Relaxed structures: Eu2Sn2O7

One point defect at a time was put into Eu2Sn2O7: O vacancy (next to 4 Eu); Eu vacancy. The perfect cell has 44 atoms. Its lattice was held, and the atoms relaxed.

Eu2Sn2O7 (Fd-3m), spin-polarized, relaxed in PBEsol:
{"group": "Fd-3m", "origin": 2, "cell": {"a": 10.488}, "sites": [["Eu", "16c", 0, 0, 0], ["O", "8a", 0.125, 0.125, 0.125], ["O", "48f", 0.0863, 0.375, 0.875], ["Sn", "16d", 0, 0, 0.5]]}

Eu2Sn2O7 (Fd-3m), spin-polarized, relaxed in r2SCAN:
{"group": "Fd-3m", "origin": 2, "cell": {"a": 10.507}, "sites": [["Eu", "16c", 0, 0, 0], ["O", "8a", 0.125, 0.125, 0.125], ["O", "48f", 0.0846, 0.375, 0.875], ["Sn", "16d", 0, 0, 0.5]]}

A neutral O vacancy (next to 4 Eu) in Eu2Sn2O7 (Fd-3m), 44-atom cell, spin-polarized, relaxed in PBEsol:
{"group": "P-4m2", "cell": {"a": 7.416, "c": 10.488}, "sites": [["Eu", "4j", 0, 0.259, 0.8688], ["Eu", "4k", 0.2511, 0.5, 0.6227], ["O", "1c", 0.5, 0.5, 0.5], ["O", "2e", 0, 0, 0.2805], ["O", "2f", 0.5, 0.5, 0.2049], ["O", "2g", 0, 0.5, 0.0374], ["O", "2g", 0, 0.5, 0.4598], ["O", "2g", 0, 0.5, 0.7507], ["O", "4h", 0.2825, 0.2825, 0], ["O", "4i", 0.2083, 0.2083, 0.5], ["O", "8l", 0.2118, 0.2899, 0.2502], ["Sn", "4j", 0, 0.2498, 0.3739], ["Sn", "4k", 0.2488, 0.5, 0.1241]]}

A neutral O vacancy (next to 4 Eu) in Eu2Sn2O7 (Fd-3m), 44-atom cell, spin-polarized, relaxed in r2SCAN:
{"group": "P-4m2", "cell": {"a": 7.43, "c": 10.507}, "sites": [["Eu", "4j", 0, 0.258, 0.8698], ["Eu", "4k", 0.2508, 0.5, 0.623], ["O", "1c", 0.5, 0.5, 0.5], ["O", "2e", 0, 0, 0.2829], ["O", "2f", 0.5, 0.5, 0.2035], ["O", "2g", 0, 0.5, 0.0401], ["O", "2g", 0, 0.5, 0.4586], ["O", "2g", 0, 0.5, 0.7518], ["O", "4h", 0.2848, 0.2848, 0], ["O", "4i", 0.2067, 0.2067, 0.5], ["O", "8l", 0.2099, 0.2917, 0.2504], ["Sn", "4j", 0, 0.2499, 0.3741], ["Sn", "4k", 0.249, 0.5, 0.1244]]}

A neutral Eu vacancy in Eu2Sn2O7 (Fd-3m), 44-atom cell, spin-polarized, relaxed in PBEsol:
{"group": "P2/m", "cell": {"a": 7.416, "b": 7.416, "c": 10.488, "beta": 90.0}, "sites": [["Eu", "1a", 0, 0, 0], ["Eu", "1f", 0, 0.5, 0.5], ["Eu", "1h", 0.5, 0.5, 0.5], ["Eu", "4o", 0.2567, 0.2485, 0.7553], ["O", "2m", 0.2206, 0, 0.1775], ["O", "2m", 0.2247, 0, 0.8648], ["O", "2m", 0.2509, 0, 0.5866], ["O", "2n", 0.2446, 0.5, 0.3438], ["O", "2n", 0.2491, 0.5, 0.9142], ["O", "2n", 0.2522, 0.5, 0.6276], ["O", "4o", 0.0342, 0.2163, 0.3771], ["O", "4o", 0.0363, 0.2913, 0.1256], ["O", "4o", 0.4603, 0.2124, 0.3767], ["O", "4o", 0.4618, 0.3076, 0.1368], ["Sn", "1b", 0, 0.5, 0], ["Sn", "1c", 0, 0, 0.5], ["Sn", "1e", 0.5, 0.5, 0], ["Sn", "1g", 0.5, 0, 0.5], ["Sn", "4o", 0.2481, 0.2505, 0.2505]]}

A neutral Eu vacancy in Eu2Sn2O7 (Fd-3m), 44-atom cell, spin-polarized, relaxed in r2SCAN:
{"group": "P2/m", "cell": {"a": 7.43, "b": 7.43, "c": 10.507, "beta": 90.0}, "sites": [["Eu", "1a", 0, 0, 0], ["Eu", "1f", 0, 0.5, 0.5], ["Eu", "1h", 0.5, 0.5, 0.5], ["Eu", "4o", 0.2568, 0.2481, 0.7555], ["O", "2m", 0.2253, 0, 0.1784], ["O", "2m", 0.2258, 0, 0.8662], ["O", "2m", 0.2509, 0, 0.5846], ["O", "2n", 0.2443, 0.5, 0.3415], ["O", "2n", 0.2494, 0.5, 0.9158], ["O", "2n", 0.2511, 0.5, 0.628], ["O", "4o", 0.0361, 0.2136, 0.3771], ["O", "4o", 0.0384, 0.2926, 0.1255], ["O", "4o", 0.4577, 0.3099, 0.1359], ["O", "4o", 0.4585, 0.2104, 0.3763], ["Sn", "1b", 0, 0.5, 0], ["Sn", "1c", 0, 0, 0.5], ["Sn", "1e", 0.5, 0.5, 0], ["Sn", "1g", 0.5, 0, 0.5], ["Sn", "4o", 0.2471, 0.2505, 0.2515]]}
